Monoclinic La4O4SSe from first principles

The starting structure is that of La2O2S (P-3m1), with half of the S replaced by Se in one ordered arrangement.

Structure relaxed by PBEsol in the program VASP. Also run on that structure: the hybrid HSE06 (VASP). Relaxed separately: the machine-learned potential SevenNet-0 and RPBE (Quantum ESPRESSO).

Computing times, on virtual CPUs of a shared server
Method | k-points | One run
PBEsol (VASP) | 4×6×4 | not given
RPBE (Quantum ESPRESSO) | 4×6×4 | 2.6 min on 8 CPUs
HSE06 (VASP) | 2×4×2 | not given
SevenNet-0 | n/a | under 1 s on 1 CPU
One run is the wall time to compute the 10-atom cell from scratch, at fixed geometry with those k-points, plus any analysis of its bands, orbitals and charges, which differs between methods.

The formation energy's elemental references include the S8 molecule.

The crystal is monoclinic (P2/m). Its primitive cell in fractional coordinates:
a, b, c = 6.984, 4.03, 6.985 Å; α, β, γ = 90°, 89.95°, 90°
O 0.1276 0 0.3324
O 0.8749 0.5 0.1658
O 0.1251 0.5 0.8342
O 0.8724 0 0.6676
S 0.5 0 0
Se 0.5 0.5 0.5
La 0.7868 0 0.331
La 0.2192 0.5 0.1639
La 0.7808 0.5 0.8361
La 0.2132 0 0.669

Band gap (eV): PBEsol gives 2.62, HSE06 gives 3.77, RPBE gives 2.85
Formation energy (eV/atom): PBEsol gives −3.208, SevenNet-0 gives −3.173
Volume per atom (Å³): PBEsol gives 19.66, SevenNet-0 gives 20.42, RPBE gives 20.99
Bulk modulus (GPa): SevenNet-0 gives 88
Harmonic-mean hole mass (m_e): PBEsol gives 1.21, RPBE gives 1.32
Highest TO phonon at Γ (cm⁻¹): SevenNet-0 gives 422

In PBEsol the gap is indirect; the valence edge is mainly Se p and S p; the conduction edge is mainly La d. The hybrid PBE0@PBE in the program GPAW has no result, as it didn't converge within the allowed steps.

At 0 K, local-orbital PBE in the program SIESTA finds no imaginary vibration at the zone centre.